Relaxed structures: TaNbMoAl9

In TaNbMoAl9, one Al atom in 27 (next to 8 Al, 2 Mo and 2 Nb) was replaced by Sn or Pb. All runs used one cell of 36 atoms, in which the atoms and the lattice relaxed.

TaNbMoAl9 (Fmm2), relaxed in PBEsol:
{"group": "Fmm2", "cell": {"a": 5.39, "b": 8.451, "c": 16.173}, "sites": [["Al", "4a", 0, 0, 0.1678], ["Al", "4a", 0, 0, 0.4988], ["Al", "4a", 0, 0, 0.8333], ["Al", "8b", 0.25, 0.25, 0.0833], ["Al", "8b", 0.25, 0.25, 0.2504], ["Al", "8b", 0.25, 0.25, 0.4163], ["Mo", "4a", 0, 0, 0.3327], ["Nb", "4a", 0, 0, 0.6675], ["Ta", "4a", 0, 0, 0.9997]]}

TaNbMoAl9 (Fmm2), relaxed in HSE06:
{"group": "Fmm2", "cell": {"a": 5.393, "b": 8.468, "c": 16.184}, "sites": [["Al", "4a", 0, 0, 0.1678], ["Al", "4a", 0, 0, 0.4991], ["Al", "4a", 0, 0, 0.8332], ["Al", "8b", 0.25, 0.25, 0.0833], ["Al", "8b", 0.25, 0.25, 0.2505], ["Al", "8b", 0.25, 0.25, 0.4163], ["Mo", "4a", 0, 0, 0.3328], ["Nb", "4a", 0, 0, 0.6681], ["Ta", "4a", 0, 0, 0.9991]]}

Sn substituting for Al (next to 8 Al, 2 Mo and 2 Nb) in TaNbMoAl9 (Fmm2), 1 in 27, relaxed in r2SCAN:
36
Lattice="-0.0014 -8.483 0 8.1435 4.2429 0 0.0007 4.2415 8.1415" pbc="T T T"
Ta 2.709 -4.241 0.004
Al 5.428 -4.241 0.024
Ta 0.004 0 0.004
Al 2.721 0 0.018
Ta 5.429 0.001 0.006
Al 8.136 0.001 0.018
Al 1.357 -2.121 1.291
Al 1.356 -6.362 1.371
Al 4.066 -2.124 1.369
Al 6.775 -2.115 1.353
Al 4.082 2.117 1.353
Al 6.791 2.126 1.369
Al 2.734 -4.318 2.692
Mo 2.742 0.018 2.708
Al 5.429 0.001 2.708
Mo 8.115 -0.016 2.708
Mo 5.429 4.242 2.74
Al 8.123 4.319 2.692
Sn 1.357 -2.121 4.057
Al 4.14 -2.122 4.065
Al 6.795 -2.121 4.062
Al 1.357 2.121 4.058
Al 4.062 2.123 4.062
Al 6.717 2.124 4.065
Al 8.124 -0.086 5.428
Nb 5.429 0.001 5.41
Al 2.733 0.088 5.428
Nb 2.729 4.23 5.424
Al 5.429 4.242 5.422
Nb 8.129 4.255 5.424
Al 4.065 -2.116 6.782
Al 1.357 2.121 6.775
Al 4.083 2.125 6.799
Al 6.792 2.118 6.782
Al 6.775 6.36 6.799
Al 1.357 -2.121 6.852

Sn substituting for Al (next to 8 Al, 2 Mo and 2 Nb) in TaNbMoAl9 (Fmm2), 1 in 27, relaxed in PBEsol:
36
Lattice="-0.0019 -8.4772 0 8.1257 4.2404 0 0.0009 4.2386 8.1236" pbc="T T T"
Al 5.416 -4.237 0.027
Al 2.715 0 0.02
Ta 5.417 0.001 0.003
Al 8.118 0.002 0.02
Al 1.354 -2.119 1.287
Al 1.353 -6.358 1.368
Al 4.058 -2.123 1.366
Al 6.761 -2.114 1.35
Al 4.072 2.116 1.35
Al 6.775 2.125 1.366
Al 2.727 -4.308 2.687
Mo 2.736 0.018 2.702
Al 5.417 0.001 2.703
Mo 8.097 -0.015 2.702
Mo 5.417 4.24 2.738
Al 8.106 4.31 2.687
Sn 1.354 -2.119 4.048
Al 1.355 2.12 4.05
Al 4.132 -2.12 4.058
Al 6.782 -2.119 4.055
Al 4.051 2.121 4.055
Al 6.701 2.122 4.058
Al 8.107 -0.076 5.411
Nb 5.417 0.001 5.402
Al 2.726 0.078 5.411
Nb 2.724 4.228 5.417
Al 5.417 4.24 5.408
Nb 8.111 4.251 5.417
Al 1.354 -2.119 6.836
Al 4.056 -2.114 6.767
Al 1.355 2.12 6.757
Al 4.073 2.123 6.782
Al 6.777 2.116 6.767
Al 6.762 6.357 6.782
Ta 2.703 0 8.121
Ta 0.006 4.239 8.121

Sn substituting for Al (next to 8 Al, 2 Mo and 2 Nb) in TaNbMoAl9 (Fmm2), 1 in 27, relaxed in HSE06:
36
Lattice="-0.0016 -8.4911 0 8.1323 4.247 0 0.0008 4.2455 8.1304" pbc="T T T"
Ta 2.704 -4.246 0.01
Al 5.42 -4.245 0.023
Ta 0.005 0 0.01
Al 2.718 0 0.015
Ta 5.421 0.001 0.012
Al 8.124 0.002 0.015
Al 1.355 -2.123 1.289
Al 1.354 -6.368 1.371
Al 4.061 -2.127 1.369
Al 6.767 -2.118 1.353
Al 4.075 2.12 1.353
Al 6.781 2.129 1.369
Al 2.729 -4.316 2.693
Mo 2.747 0.017 2.701
Al 5.421 0.001 2.708
Mo 8.095 -0.015 2.701
Mo 5.422 4.247 2.741
Al 8.113 4.318 2.693
Sn 1.355 -2.123 4.048
Al 4.136 -2.125 4.06
Al 6.788 -2.123 4.057
Al 1.356 2.123 4.052
Al 4.054 2.125 4.057
Al 6.706 2.127 4.06
Al 8.113 -0.077 5.418
Nb 5.421 0.001 5.397
Al 2.729 0.079 5.418
Nb 2.728 4.234 5.412
Al 5.422 4.247 5.415
Nb 8.116 4.259 5.412
Al 1.355 -2.123 6.841
Al 4.059 -2.118 6.773
Al 1.356 2.123 6.761
Al 4.076 2.127 6.788
Al 6.783 2.12 6.773
Al 6.767 6.366 6.788

Pb substituting for Al (next to 8 Al, 2 Mo and 2 Nb) in TaNbMoAl9 (Fmm2), 1 in 27, relaxed in r2SCAN:
36
Lattice="-0.003 -8.5073 0 8.1583 4.2565 0 0.0015 4.2536 8.1504" pbc="T T T"
Ta 2.71 -4.253 0.006
Al 5.436 -4.252 0.026
Ta 0.008 0 0.006
Al 2.729 0 0.017
Ta 5.438 0.002 0.01
Al 8.146 0.004 0.017
Al 1.359 -2.126 1.27
Al 1.357 -6.38 1.375
Al 4.07 -2.132 1.374
Al 6.784 -2.121 1.351
Al 4.092 2.125 1.351
Al 6.806 2.136 1.374
Al 2.736 -4.351 2.696
Mo 2.786 0.039 2.681
Al 5.438 0.002 2.71
Mo 8.09 -0.035 2.681
Mo 5.439 4.256 2.747
Al 8.14 4.355 2.696
Pb 1.359 -2.126 4.058
Al 4.17 -2.129 4.072
Al 6.811 -2.128 4.066
Al 1.36 2.127 4.06
Al 4.065 2.131 4.066
Al 6.706 2.132 4.072
Al 8.138 -0.111 5.431
Nb 5.438 0.002 5.416
Al 2.738 0.115 5.431
Al 5.439 4.256 5.433
Nb 2.755 4.228 5.452
Nb 8.124 4.283 5.452
Al 4.067 -2.119 6.787
Al 1.36 2.127 6.779
Al 4.094 2.131 6.811
Al 6.808 2.123 6.787
Al 6.785 6.38 6.811
Al 1.359 -2.126 6.882

Pb substituting for Al (next to 8 Al, 2 Mo and 2 Nb) in TaNbMoAl9 (Fmm2), 1 in 27, relaxed in PBEsol:
36
Lattice="-0.0037 -8.5003 0 8.1404 4.2536 0 0.0018 4.2501 8.1327" pbc="T T T"
Ta 2.703 -4.249 0
Al 5.424 -4.248 0.029
Ta 0.008 0 0
Al 2.723 0.001 0.018
Ta 5.426 0.002 0.007
Al 8.128 0.004 0.018
Al 1.356 -2.124 1.265
Al 6.769 -2.119 1.349
Al 4.082 2.124 1.349
Al 1.354 -6.375 1.373
Al 4.061 -2.13 1.371
Al 6.79 2.135 1.371
Al 2.73 -4.339 2.69
Mo 2.777 0.04 2.676
Al 5.426 0.002 2.706
Mo 8.075 -0.035 2.676
Mo 5.428 4.252 2.747
Al 8.122 4.344 2.69
Pb 1.356 -2.124 4.049
Al 4.162 -2.126 4.065
Al 6.797 -2.125 4.06
Al 1.357 2.126 4.052
Al 4.055 2.13 4.06
Al 6.689 2.131 4.065
Al 8.12 -0.097 5.415
Nb 5.426 0.002 5.408
Al 2.731 0.102 5.415
Nb 2.748 4.226 5.443
Al 5.428 4.252 5.421
Nb 8.107 4.279 5.443
Al 4.059 -2.116 6.772
Al 1.357 2.126 6.759
Al 4.084 2.128 6.794
Al 6.793 2.121 6.772
Al 6.771 6.376 6.794
Al 1.356 -2.124 6.867

Pb substituting for Al (next to 8 Al, 2 Mo and 2 Nb) in TaNbMoAl9 (Fmm2), 1 in 27, relaxed in HSE06:
36
Lattice="-0.0014 -8.5194 0 8.1498 4.2611 0 0.0007 4.2597 8.131" pbc="T T T"
Ta 2.698 -4.26 0.022
Al 5.432 -4.259 0.023
Ta 0.017 0.001 0.022
Al 2.738 -0.001 0.014
Ta 5.433 0.001 0.01
Al 8.128 0.003 0.014
Al 1.358 -2.13 1.273
Al 1.357 -6.389 1.379
Al 4.067 -2.141 1.369
Al 6.781 -2.131 1.351
Al 4.084 2.133 1.351
Al 6.798 2.143 1.369
Mo 2.839 0.03 2.636
Mo 8.026 -0.028 2.636
Al 2.708 -4.35 2.721
Al 5.433 0.001 2.698
Al 0.008 0.091 2.721
Mo 5.433 4.261 2.743
Pb 1.358 -2.13 4.042
Al 4.165 -2.133 4.061
Al 6.808 -2.131 4.058
Al 1.359 2.13 4.052
Al 4.057 2.133 4.058
Al 6.701 2.135 4.061
Al 0 -4.355 5.394
Nb 5.433 0.001 5.393
Al 2.716 0.096 5.394
Al 5.433 4.261 5.423
Nb 2.789 4.236 5.47
Nb 8.078 4.286 5.47
Al 4.064 -2.117 6.771
Al 1.359 2.13 6.758
Al 4.085 2.126 6.788
Al 6.801 2.119 6.771
Al 6.782 6.395 6.788
Al 1.358 -2.13 6.862
